Trigonal BaTiPCl from first principles

This crystal was built from BaHfPCl (R3m; itself made from LaSe by substitution) by replacing Hf by Ti.

Method
PBEsol: plane-wave DFT (VASP), gave the structure
PET-OMat-S: machine-learned potential, relaxed for itself

Computing times, on virtual CPUs of a shared server
Method | k-points | One run
PBEsol (VASP) | 10×10×10 | 89 s on 1 CPU
PET-OMat-S | n/a | under 1 s on 1 CPU
One run is the wall time to compute the 4-atom cell from scratch, at fixed geometry with those k-points, plus any analysis of its bands, orbitals and charges, which differs between methods.

The density of states is a broadened average over interpolated bands, and can be 20% or more from the value at the Fermi level itself. The orbitals' densities at the program's own Fermi level add up to more than the PBEsol density of states. Two such values in three are over 10% too low, and some by half. The formation energy's elemental references include orthorhombic P. The Fermi velocity is from interpolated bands, which at times puts it 10 to 20% too low.

Structure
data_BaTiPCl
_symmetry_space_group_name_H-M 'R3m'
_symmetry_Int_Tables_number 160
_cell_length_a 3.848
_cell_length_b 3.848
_cell_length_c 21.43
_cell_angle_alpha 90
_cell_angle_beta 90
_cell_angle_gamma 120
loop_
_atom_site_label
_atom_site_fract_x
_atom_site_fract_y
_atom_site_fract_z
P1 0 0 0.7283
Cl1 0 0 0.2676
Ba1 0 0 0.4901
Ti1 0 0 0.014

Stability
At 0 K, PET-OMat-S finds almost no stiffness against one strain.

Properties
Property | Method and value
Formation energy (eV/atom) | PBEsol gives −1.177, PET-OMat-S gives −1.194
Volume per atom (Å³) | PBEsol gives 22.90, PET-OMat-S gives 25.05
Density of states at E_F (states/eV per atom) | PBEsol gives 0.58
Mean Fermi velocity (10⁵ m/s) | PBEsol gives 1.6

It has no band gap in PBEsol, and the states at the Fermi level are mainly Ti d.